Relaxed structures: TiSeTe

One point defect at a time was put into strained TiSeTe: Ti vacancy; Se-on-Te antisite. The perfect cell has 24 atoms. Its lattice was held, and the atoms relaxed.

TiSeTe (P-3m1), under +1% of biaxial strain in the (0001) plane (on the ordered crystal's own axes), relaxed in PBE+D3(BJ) (VASP):
{"group": "P-3m1", "cell": {"a": 3.6, "c": 12.763}, "sites": [["Se", "2d", "1/3", "2/3", 0.3856], ["Te", "2d", "1/3", "2/3", 0.1233], ["Ti", "2d", "1/3", "2/3", 0.7294]]}

A neutral Ti vacancy in TiSeTe (P-3m1), under +1% of biaxial strain in the (0001) plane (on the ordered crystal's own axes), 24-atom cell, relaxed in PBE+D3(BJ) (VASP):
{"group": "P3m1", "cell": {"a": 7.2, "c": 12.763}, "sites": [["Se", "1a", 0, 0, 0.6147], ["Se", "1c", "2/3", "1/3", 0.3902], ["Se", "3d", 0.0003, 0.5001, 0.6162], ["Se", "3d", 0.1626, 0.3251, 0.3712], ["Te", "1a", 0, 0, 0.8779], ["Te", "1c", "2/3", "1/3", 0.1234], ["Te", "3d", 0.0015, 0.5008, 0.879], ["Te", "3d", 0.1688, 0.3375, 0.1277], ["Ti", "1c", "2/3", "1/3", 0.7318], ["Ti", "3d", 0.1664, 0.3328, 0.7307], ["Ti", "3d", 0.5026, 0.0053, 0.2724]]}

A neutral Se-on-Te antisite in TiSeTe (P-3m1), under +1% of biaxial strain in the (0001) plane (on the ordered crystal's own axes), 24-atom cell, relaxed in PBE+D3(BJ) (VASP):
{"group": "P3m1", "cell": {"a": 7.2, "c": 12.763}, "sites": [["Se", "1a", 0, 0, 0.611], ["Se", "1a", 0, 0, 0.8614], ["Se", "1c", "2/3", "1/3", 0.3847], ["Se", "3d", 0.002, 0.501, 0.6175], ["Se", "3d", 0.167, 0.3339, 0.3851], ["Te", "1c", "2/3", "1/3", 0.1227], ["Te", "3d", 0.1662, 0.3323, 0.1223], ["Te", "3d", 0.5003, 0.0005, 0.8786], ["Ti", "1a", 0, 0, 0.2701], ["Ti", "1c", "2/3", "1/3", 0.7291], ["Ti", "3d", 0.0005, 0.5002, 0.2699], ["Ti", "3d", 0.1631, 0.3262, 0.7336]]}
